AlSbFe2O6 (R3)

This crystal was derived from TiBiFe2O6 (R3; itself made from BiFeO3 by substitution) by replacing Ti by Al, then replacing Bi by Sb.

Structure relaxed by PBEsol in the program VASP. Also run on that structure: the hybrid r2SCAN0 (VASP) and mBJ (VASP). Relaxed separately: the machine-learned potential PET-OMat-S.

Computing times, on virtual CPUs of a shared server
Method | k-points | One run
PBEsol (VASP) | 6×6×6 | 4.1 min on 1 CPU
mBJ (VASP) | 6×6×6 | 14 min on 2 CPUs
r2SCAN0 (VASP) | 3×3×3 | 8.9 min on 6 CPUs
PET-OMat-S | n/a | under 1 s on 1 CPU
One run is the wall time to compute the 10-atom cell from scratch, at fixed geometry with those k-points, plus any analysis of its bands, orbitals and charges, which differs between methods.

The r2SCAN0 k-mesh misses a band edge, which was reached by a step of 0.29 eV along the PBEsol bands. Bulk AlSbFe2O6 was computed with one antiparallel order, which can lower its symmetry. At its relaxed geometry under PBEsol, the parallel order ends about 405 meV per magnetic atom higher, and no other order was tried.

The crystal is trigonal (R3). Its primitive cell in extended XYZ format, in Å:
10
Lattice="-4.5415 2.585 1.4924 -4.5415 0 -2.9849 -4.5415 -2.585 1.4924" pbc="T T T"
O -6.07 -0.885 -1.824
O -6.07 2.022 0.146
O -6.07 -1.137 1.678
O -8.419 0.864 -1.402
O -8.419 0.782 1.449
O -8.419 -1.646 -0.047
Al -0.217 0 0
Fe -3.076 0 0
Fe -9.785 0 0
Sb -6.861 0 0

Al has 6 O at 1.94 to 1.96 Å; Fe has 6 O at 1.92 to 2.14 Å; Sb has 6 O at 2.18 to 2.27 Å.

At 0 K, PET-OMat-S finds no imaginary vibration in a supercell of 80 atoms.

Property | Method and value
Band gap (eV) | PBEsol gives 0.12, r2SCAN0 gives 2.32, mBJ gives 0.48
Formation energy (eV/atom) | PBEsol gives −1.664
Volume per atom (Å³) | PBEsol gives 10.51, PET-OMat-S gives 10.72
Bulk modulus (GPa) | PET-OMat-S gives 172
Harmonic-mean hole mass (m_e) | mBJ gives 1.35

The PBEsol gap is so narrow that the bands may be crossed or inverted.